Relaxed structures: Au3Cu

In Au3Cu, one Au atom in 24 was replaced by Ni, Zn or Pt. All runs used one cell of 32 atoms, in which the atoms and the lattice relaxed.

Ni substituting for Au in Au3Cu (Pm-3m), 1 in 24, relaxed in r2SCAN:
{"group": "P4/mmm", "cell": {"a": 8.07, "c": 7.814}, "sites": [["Au", "1b", 0, 0, 0.5], ["Au", "1c", 0.5, 0.5, 0], ["Au", "1d", 0.5, 0.5, 0.5], ["Au", "2e", 0, 0.5, 0.5], ["Au", "2f", 0, 0.5, 0], ["Au", "8s", 0, 0.2448, 0.2405], ["Au", "8t", 0.2489, 0.5, 0.2512], ["Cu", "4j", 0.2473, 0.2473, 0], ["Cu", "4k", 0.2471, 0.2471, 0.5], ["Ni", "1a", 0, 0, 0]]}

Ni substituting for Au in Au3Cu (Pm-3m), 1 in 24, relaxed in PBEsol:
{"group": "P4/mmm", "cell": {"a": 7.99, "c": 7.767}, "sites": [["Au", "1b", 0, 0, 0.5], ["Au", "1c", 0.5, 0.5, 0], ["Au", "1d", 0.5, 0.5, 0.5], ["Au", "2e", 0, 0.5, 0.5], ["Au", "2f", 0, 0.5, 0], ["Au", "8s", 0, 0.2452, 0.2414], ["Au", "8t", 0.249, 0.5, 0.2509], ["Cu", "4j", 0.2473, 0.2473, 0], ["Cu", "4k", 0.2474, 0.2474, 0.5], ["Ni", "1a", 0, 0, 0]]}

Ni substituting for Au in Au3Cu (Pm-3m), 1 in 24, relaxed in r2SCAN+rVV10:
{"group": "P4/mmm", "cell": {"a": 8.025, "c": 7.774}, "sites": [["Au", "1b", 0, 0, 0.5], ["Au", "1c", 0.5, 0.5, 0], ["Au", "1d", 0.5, 0.5, 0.5], ["Au", "2e", 0, 0.5, 0.5], ["Au", "2f", 0, 0.5, 0], ["Au", "8s", 0, 0.2449, 0.2407], ["Au", "8t", 0.2489, 0.5, 0.2511], ["Cu", "4j", 0.2474, 0.2474, 0], ["Cu", "4k", 0.2472, 0.2472, 0.5], ["Ni", "1a", 0, 0, 0]]}

Zn substituting for Au in Au3Cu (Pm-3m), 1 in 24, relaxed in r2SCAN:
{"group": "P4/mmm", "cell": {"a": 8.044, "c": 7.932}, "sites": [["Au", "1b", 0, 0, 0.5], ["Au", "1c", 0.5, 0.5, 0], ["Au", "1d", 0.5, 0.5, 0.5], ["Au", "2e", 0, 0.5, 0.5], ["Au", "2f", 0, 0.5, 0], ["Au", "8s", 0, 0.2461, 0.2417], ["Au", "8t", 0.249, 0.5, 0.2519], ["Cu", "4j", 0.2518, 0.2518, 0], ["Cu", "4k", 0.2479, 0.2479, 0.5], ["Zn", "1a", 0, 0, 0]]}

Zn substituting for Au in Au3Cu (Pm-3m), 1 in 24, relaxed in PBEsol:
{"group": "P4/mmm", "cell": {"a": 7.945, "c": 7.92}, "sites": [["Au", "1b", 0, 0, 0.5], ["Au", "1c", 0.5, 0.5, 0], ["Au", "1d", 0.5, 0.5, 0.5], ["Au", "2e", 0, 0.5, 0.5], ["Au", "2f", 0, 0.5, 0], ["Au", "8s", 0, 0.2467, 0.2428], ["Au", "8t", 0.2492, 0.5, 0.2516], ["Cu", "4j", 0.2512, 0.2512, 0], ["Cu", "4k", 0.2481, 0.2481, 0.5], ["Zn", "1a", 0, 0, 0]]}

Zn substituting for Au in Au3Cu (Pm-3m), 1 in 24, relaxed in r2SCAN+rVV10:
{"group": "P4/mmm", "cell": {"a": 7.998, "c": 7.894}, "sites": [["Au", "1b", 0, 0, 0.5], ["Au", "1c", 0.5, 0.5, 0], ["Au", "1d", 0.5, 0.5, 0.5], ["Au", "2e", 0, 0.5, 0.5], ["Au", "2f", 0, 0.5, 0], ["Au", "8s", 0, 0.2462, 0.242], ["Au", "8t", 0.2491, 0.5, 0.2518], ["Cu", "4j", 0.2516, 0.2516, 0], ["Cu", "4k", 0.2479, 0.2479, 0.5], ["Zn", "1a", 0, 0, 0]]}

Pt substituting for Au in Au3Cu (Pm-3m), 1 in 24, relaxed in r2SCAN:
{"group": "P4/mmm", "cell": {"a": 8.067, "c": 7.887}, "sites": [["Au", "1b", 0, 0, 0.5], ["Au", "1c", 0.5, 0.5, 0], ["Au", "1d", 0.5, 0.5, 0.5], ["Au", "2e", 0, 0.5, 0.5], ["Au", "2f", 0, 0.5, 0], ["Au", "8s", 0, 0.249, 0.2486], ["Au", "8t", 0.2499, 0.5, 0.2495], ["Cu", "4j", 0.2454, 0.2454, 0], ["Cu", "4k", 0.2495, 0.2495, 0.5], ["Pt", "1a", 0, 0, 0]]}

Pt substituting for Au in Au3Cu (Pm-3m), 1 in 24, relaxed in PBEsol:
{"group": "P4/mmm", "cell": {"a": 7.986, "c": 7.841}, "sites": [["Au", "1b", 0, 0, 0.5], ["Au", "1c", 0.5, 0.5, 0], ["Au", "1d", 0.5, 0.5, 0.5], ["Au", "2e", 0, 0.5, 0.5], ["Au", "2f", 0, 0.5, 0], ["Au", "8s", 0, 0.2491, 0.2487], ["Au", "8t", 0.2499, 0.5, 0.2496], ["Cu", "4j", 0.2461, 0.2461, 0], ["Cu", "4k", 0.2495, 0.2495, 0.5], ["Pt", "1a", 0, 0, 0]]}

Pt substituting for Au in Au3Cu (Pm-3m), 1 in 24, relaxed in r2SCAN+rVV10:
{"group": "P4/mmm", "cell": {"a": 8.023, "c": 7.845}, "sites": [["Au", "1b", 0, 0, 0.5], ["Au", "1c", 0.5, 0.5, 0], ["Au", "1d", 0.5, 0.5, 0.5], ["Au", "2e", 0, 0.5, 0.5], ["Au", "2f", 0, 0.5, 0], ["Au", "8s", 0, 0.2491, 0.2487], ["Au", "8t", 0.2499, 0.5, 0.2496], ["Cu", "4j", 0.2458, 0.2458, 0], ["Cu", "4k", 0.2495, 0.2495, 0.5], ["Pt", "1a", 0, 0, 0]]}
